Relaxed structures: Sr2HfSnO6

In Sr2HfSnO6 at 5 GPa, every Sn atom was replaced by Si, Zr, Nb or Ru. Each began in the structure of Sr2HfSnO6, and the atoms and the lattice relaxed at 5 GPa within its symmetry.

Sr2HfSnO6 (P4/mmm), at 5 GPa, relaxed in PBEsol (Quantum ESPRESSO):
{"group": "P4/mmm", "cell": {"a": 4.052, "c": 8.048}, "sites": [["Hf", "1c", 0.5, 0.5, 0], ["O", "2e", 0, 0.5, 0.5], ["O", "2f", 0, 0.5, 0], ["O", "2h", 0.5, 0.5, 0.2515], ["Sn", "1d", 0.5, 0.5, 0.5], ["Sr", "2g", 0, 0, 0.2527]]}

Sr2HfSnO6 (P4/mmm), at 5 GPa, relaxed in BLYP (VASP):
{"group": "P4/mmm", "cell": {"a": 4.129, "c": 8.203}, "sites": [["Hf", "1c", 0.5, 0.5, 0], ["O", "2e", 0, 0.5, 0.5], ["O", "2f", 0, 0.5, 0], ["O", "2h", 0.5, 0.5, 0.2509], ["Sn", "1d", 0.5, 0.5, 0.5], ["Sr", "2g", 0, 0, 0.2531]]}

Sr2HfSiO6 (P4/mmm), at 5 GPa, relaxed in PBEsol (Quantum ESPRESSO):
{"group": "P4/mmm", "cell": {"a": 3.94, "c": 7.489}, "sites": [["Hf", "1c", 0.5, 0.5, 0], ["O", "2e", 0, 0.5, 0.5], ["O", "2f", 0, 0.5, 0], ["O", "2h", 0.5, 0.5, 0.2751], ["Si", "1d", 0.5, 0.5, 0.5], ["Sr", "2g", 0, 0, 0.269]]}

Sr2HfSiO6 (P4/mmm), at 5 GPa, relaxed in BLYP (VASP):
{"group": "P4/mmm", "cell": {"a": 4.019, "c": 7.609}, "sites": [["Hf", "1c", 0.5, 0.5, 0], ["O", "2e", 0, 0.5, 0.5], ["O", "2f", 0, 0.5, 0], ["O", "2h", 0.5, 0.5, 0.2761], ["Si", "1d", 0.5, 0.5, 0.5], ["Sr", "2g", 0, 0, 0.2698]]}

Sr2HfZrO6 (P4/mmm), at 5 GPa, relaxed in PBEsol (Quantum ESPRESSO):
{"group": "P4/mmm", "cell": {"a": 4.077, "c": 8.156}, "sites": [["Hf", "1c", 0.5, 0.5, 0], ["O", "2e", 0, 0.5, 0.5], ["O", "2f", 0, 0.5, 0], ["O", "2h", 0.5, 0.5, 0.2489], ["Sr", "2g", 0, 0, 0.2491], ["Zr", "1d", 0.5, 0.5, 0.5]]}

Sr2HfZrO6 (P4/mmm), at 5 GPa, relaxed in BLYP (VASP):
{"group": "P4/mmm", "cell": {"a": 4.15, "c": 8.303}, "sites": [["Hf", "1c", 0.5, 0.5, 0], ["O", "2e", 0, 0.5, 0.5], ["O", "2f", 0, 0.5, 0], ["O", "2h", 0.5, 0.5, 0.2485], ["Sr", "2g", 0, 0, 0.2487], ["Zr", "1d", 0.5, 0.5, 0.5]]}

Sr2HfNbO6 (P4/mmm), at 5 GPa, relaxed in PBEsol (Quantum ESPRESSO):
{"group": "P4/mmm", "cell": {"a": 4.021, "c": 8.066}, "sites": [["Hf", "1c", 0.5, 0.5, 0], ["Nb", "1d", 0.5, 0.5, 0.5], ["O", "2e", 0, 0.5, 0.5], ["O", "2f", 0, 0.5, 0], ["O", "2h", 0.5, 0.5, 0.253], ["Sr", "2g", 0, 0, 0.251]]}

Sr2HfNbO6 (P4/mmm), at 5 GPa, relaxed in BLYP (VASP):
{"group": "P4/mmm", "cell": {"a": 4.096, "c": 8.22}, "sites": [["Hf", "1c", 0.5, 0.5, 0], ["Nb", "1d", 0.5, 0.5, 0.5], ["O", "2e", 0, 0.5, 0.5], ["O", "2f", 0, 0.5, 0], ["O", "2h", 0.5, 0.5, 0.2525], ["Sr", "2g", 0, 0, 0.2508]]}

Sr2HfRuO6 (P4/mmm), at 5 GPa, spin-polarized, relaxed in PBEsol (Quantum ESPRESSO):
{"group": "P4/mmm", "cell": {"a": 3.963, "c": 7.966}, "sites": [["Hf", "1c", 0.5, 0.5, 0], ["O", "2e", 0, 0.5, 0.5], ["O", "2f", 0, 0.5, 0], ["O", "2h", 0.5, 0.5, 0.255], ["Ru", "1d", 0.5, 0.5, 0.5], ["Sr", "2g", 0, 0, 0.2579]]}
